LaAgMg4In (P4/mmm)

This crystal was modelled from LaAgIn5 (P4/mmm) by replacing 80% of the In by Mg in an ordered pattern.

How was it computed?
r2SCAN: meta-GGA DFT, gave the structure
HSE06: hybrid DFT, relaxed for itself
PBEsol: plane-wave DFT, relaxed for itself
PET-OMAD-S: machine-learned potential, relaxed for itself

Computing times, on virtual CPUs of a shared AMD EPYC server
Method | k-points | One run
r2SCAN | 7×7×5 | 34 s on 1 CPU
PBEsol | 7×7×5 | 17 s on 1 CPU
HSE06 | 6×6×4 | 36 s on 4 CPUs
PET-OMAD-S | n/a | under 1 s on 1 CPU
One run is the wall time to compute the 7-atom cell from scratch, at fixed geometry with those k-points, plus any analysis of its bands, orbitals and charges, which differs between methods.

A machine-learned potential finds that this structure, once disturbed, distorts and gains at least 18 meV per atom. HSE06 tends to make a metal's bands too wide and its moments too large, so a GGA is often nearer to measurement. The density of states is a broadened average over interpolated bands, and can be 20% or more from the value at the Fermi level itself.

Where are the atoms?
The crystal is tetragonal, P4/mmm (No. 123), with a = 4.754 Å, c = 7.713 Å. Its sites are Ag 1b (0, 0, 1/2); In 1c (1/2, 1/2, 0); Mg 4i (0, 1/2, 0.303); La 1a (0, 0, 0).

What is known of its stability?
At 0 K, r2SCAN finds no imaginary vibration at the zone centre, though PET-OMAD-S finds it unstable, with imaginary vibration in a supercell of 56 atoms (down to 56i cm⁻¹).

What does the calculation predict?
Method | Formation energy (eV/atom) | Volume per atom (Å³) | Bulk modulus (GPa) | Density of states within 0.4 eV of E_F (states/eV per atom)
r2SCAN | −0.235 | 24.90 | n/a | 0.48
HSE06 | −0.249 | 25.05 | 45 | 0.41
PBEsol | −0.223 | 24.24 | 48 | 0.52
PET-OMAD-S | −0.211 | 24.31 | 46 | n/a

It has no band gap in r2SCAN. It has none in HSE06 either.